Relaxed structures: Fe5CoPd2Ni2

Biaxial strain was applied to Fe5CoPd2Ni2 in the (001) plane. Positive strain is tensile. Indices refer to the conventional cell of the ordered crystal (P4/mmm). The atoms and the rest of the lattice relaxed, so that the only stress is the imposed one.

Fe5CoPd2Ni2 (P4/mmm), spin-polarized, relaxed in r2SCAN:
{"group": "P4/mmm", "cell": {"a": 2.684, "c": 17.114}, "sites": [["Co", "1d", 0.5, 0.5, 0.5], ["Fe", "1a", 0, 0, 0], ["Fe", "2g", 0, 0, 0.2204], ["Fe", "2g", 0, 0, 0.4111], ["Ni", "2h", 0.5, 0.5, 0.319], ["Pd", "2h", 0.5, 0.5, 0.1101]]}

Fe5CoPd2Ni2 (P4/mmm), spin-polarized, relaxed in HSE06 (doubtful: it relaxed to a cell whose proportions differ from the given one's by over 8%):
{"group": "P4/mmm", "cell": {"a": 2.78, "c": 16.704}, "sites": [["Co", "1d", 0.5, 0.5, 0.5], ["Fe", "1a", 0, 0, 0], ["Fe", "2g", 0, 0, 0.221], ["Fe", "2g", 0, 0, 0.4111], ["Ni", "2h", 0.5, 0.5, 0.3257], ["Pd", "2h", 0.5, 0.5, 0.1094]]}

Fe5CoPd2Ni2 (P4/mmm), -2% biaxial strain in the (001) plane, spin-polarized, relaxed in PBEsol:
{"group": "P4/mmm", "cell": {"a": 2.546, "c": 17.951}, "sites": [["Co", "1d", 0.5, 0.5, 0.5], ["Fe", "1a", 0, 0, 0], ["Fe", "2g", 0, 0, 0.2164], ["Fe", "2g", 0, 0, 0.4067], ["Ni", "2h", 0.5, 0.5, 0.3118], ["Pd", "2h", 0.5, 0.5, 0.1083]]}

Fe5CoPd2Ni2 (P4/mmm), -2% biaxial strain in the (001) plane, spin-polarized, relaxed in r2SCAN:
{"group": "P4/mmm", "cell": {"a": 2.631, "c": 17.533}, "sites": [["Co", "1d", 0.5, 0.5, 0.5], ["Fe", "1a", 0, 0, 0], ["Fe", "2g", 0, 0, 0.2197], ["Fe", "2g", 0, 0, 0.4106], ["Ni", "2h", 0.5, 0.5, 0.3173], ["Pd", "2h", 0.5, 0.5, 0.1098]]}

Fe5CoPd2Ni2 (P4/mmm), -1% biaxial strain in the (001) plane, spin-polarized, relaxed in PBEsol:
{"group": "P4/mmm", "cell": {"a": 2.572, "c": 17.731}, "sites": [["Co", "1d", 0.5, 0.5, 0.5], ["Fe", "1a", 0, 0, 0], ["Fe", "2g", 0, 0, 0.2171], ["Fe", "2g", 0, 0, 0.4075], ["Ni", "2h", 0.5, 0.5, 0.3127], ["Pd", "2h", 0.5, 0.5, 0.1086]]}

Fe5CoPd2Ni2 (P4/mmm), -1% biaxial strain in the (001) plane, spin-polarized, relaxed in r2SCAN:
{"group": "P4/mmm", "cell": {"a": 2.657, "c": 17.326}, "sites": [["Co", "1d", 0.5, 0.5, 0.5], ["Fe", "1a", 0, 0, 0], ["Fe", "2g", 0, 0, 0.2201], ["Fe", "2g", 0, 0, 0.4109], ["Ni", "2h", 0.5, 0.5, 0.3182], ["Pd", "2h", 0.5, 0.5, 0.11]]}

Fe5CoPd2Ni2 (P4/mmm), -1% biaxial strain in the (001) plane, spin-polarized, relaxed in HSE06 (doubtful: it relaxed to a cell whose proportions differ from the given one's by over 8%):
{"group": "P4/mmm", "cell": {"a": 2.773, "c": 16.75}, "sites": [["Co", "1d", 0.5, 0.5, 0.5], ["Fe", "1a", 0, 0, 0], ["Fe", "2g", 0, 0, 0.221], ["Fe", "2g", 0, 0, 0.4111], ["Ni", "2h", 0.5, 0.5, 0.3256], ["Pd", "2h", 0.5, 0.5, 0.1094]]}

Fe5CoPd2Ni2 (P4/mmm), +1% biaxial strain in the (001) plane, spin-polarized, relaxed in PBEsol:
{"group": "P4/mmm", "cell": {"a": 2.624, "c": 17.239}, "sites": [["Co", "1d", 0.5, 0.5, 0.5], ["Fe", "1a", 0, 0, 0], ["Fe", "2g", 0, 0, 0.2186], ["Fe", "2g", 0, 0, 0.4097], ["Ni", "2h", 0.5, 0.5, 0.315], ["Pd", "2h", 0.5, 0.5, 0.1095]]}

Fe5CoPd2Ni2 (P4/mmm), +1% biaxial strain in the (001) plane, spin-polarized, relaxed in r2SCAN:
{"group": "P4/mmm", "cell": {"a": 2.711, "c": 16.883}, "sites": [["Co", "1d", 0.5, 0.5, 0.5], ["Fe", "1a", 0, 0, 0], ["Fe", "2g", 0, 0, 0.2209], ["Fe", "2g", 0, 0, 0.4113], ["Ni", "2h", 0.5, 0.5, 0.32], ["Pd", "2h", 0.5, 0.5, 0.1102]]}

Fe5CoPd2Ni2 (P4/mmm), +1% biaxial strain in the (001) plane, spin-polarized, relaxed in HSE06 (doubtful: it relaxed to a cell whose proportions differ from the given one's by over 8%):
{"group": "P4/mmm", "cell": {"a": 2.829, "c": 16.337}, "sites": [["Co", "1d", 0.5, 0.5, 0.5], ["Fe", "1a", 0, 0, 0], ["Fe", "2g", 0, 0, 0.2216], ["Fe", "2g", 0, 0, 0.4109], ["Ni", "2h", 0.5, 0.5, 0.3245], ["Pd", "2h", 0.5, 0.5, 0.1113]]}

Fe5CoPd2Ni2 (P4/mmm), +2% biaxial strain in the (001) plane, spin-polarized, relaxed in PBEsol:
{"group": "P4/mmm", "cell": {"a": 2.649, "c": 17.022}, "sites": [["Co", "1d", 0.5, 0.5, 0.5], ["Fe", "1a", 0, 0, 0], ["Fe", "2g", 0, 0, 0.2194], ["Fe", "2g", 0, 0, 0.4103], ["Ni", "2h", 0.5, 0.5, 0.316], ["Pd", "2h", 0.5, 0.5, 0.1099]]}

Fe5CoPd2Ni2 (P4/mmm), +2% biaxial strain in the (001) plane, spin-polarized, relaxed in r2SCAN:
{"group": "P4/mmm", "cell": {"a": 2.738, "c": 16.671}, "sites": [["Co", "1d", 0.5, 0.5, 0.5], ["Fe", "1a", 0, 0, 0], ["Fe", "2g", 0, 0, 0.2213], ["Fe", "2g", 0, 0, 0.4114], ["Ni", "2h", 0.5, 0.5, 0.3208], ["Pd", "2h", 0.5, 0.5, 0.1104]]}

Fe5CoPd2Ni2 (P4/mmm), +2% biaxial strain in the (001) plane, spin-polarized, relaxed in HSE06 (doubtful: it relaxed to a cell whose proportions differ from the given one's by over 8%):
{"group": "P4/mmm", "cell": {"a": 2.857, "c": 16.009}, "sites": [["Co", "1d", 0.5, 0.5, 0.5], ["Fe", "1a", 0, 0, 0], ["Fe", "2g", 0, 0, 0.2217], ["Fe", "2g", 0, 0, 0.4107], ["Ni", "2h", 0.5, 0.5, 0.3197], ["Pd", "2h", 0.5, 0.5, 0.1171]]}

Fe5CoPd2Ni2 (P4/mmm), +2% biaxial strain in the (001) plane, other dimensions held, spin-polarized, relaxed in PBEsol:
{"group": "P4/mmm", "cell": {"a": 2.649, "c": 17.49}, "sites": [["Co", "1d", 0.5, 0.5, 0.5], ["Fe", "1a", 0, 0, 0], ["Fe", "2g", 0, 0, 0.2187], ["Fe", "2g", 0, 0, 0.4101], ["Ni", "2h", 0.5, 0.5, 0.3155], ["Pd", "2h", 0.5, 0.5, 0.1096]]}

Fe5CoPd2Ni2 (P4/mmm), +2% biaxial strain in the (001) plane, other dimensions held, spin-polarized, relaxed in r2SCAN:
{"group": "P4/mmm", "cell": {"a": 2.738, "c": 17.111}, "sites": [["Co", "1d", 0.5, 0.5, 0.5], ["Fe", "1a", 0, 0, 0], ["Fe", "2g", 0, 0, 0.2211], ["Fe", "2g", 0, 0, 0.4116], ["Ni", "2h", 0.5, 0.5, 0.3207], ["Pd", "2h", 0.5, 0.5, 0.1102]]}

Fe5CoPd2Ni2 (P4/mmm), +2% biaxial strain in the (001) plane, other dimensions held, spin-polarized, relaxed in HSE06 (doubtful: it relaxed to a cell whose proportions differ from the given one's by over 8%):
{"group": "P4/mmm", "cell": {"a": 2.857, "c": 16.654}, "sites": [["Co", "1d", 0.5, 0.5, 0.5], ["Fe", "1a", 0, 0, 0], ["Fe", "2g", 0, 0, 0.2223], ["Fe", "2g", 0, 0, 0.4117], ["Ni", "2h", 0.5, 0.5, 0.3271], ["Pd", "2h", 0.5, 0.5, 0.1105]]}
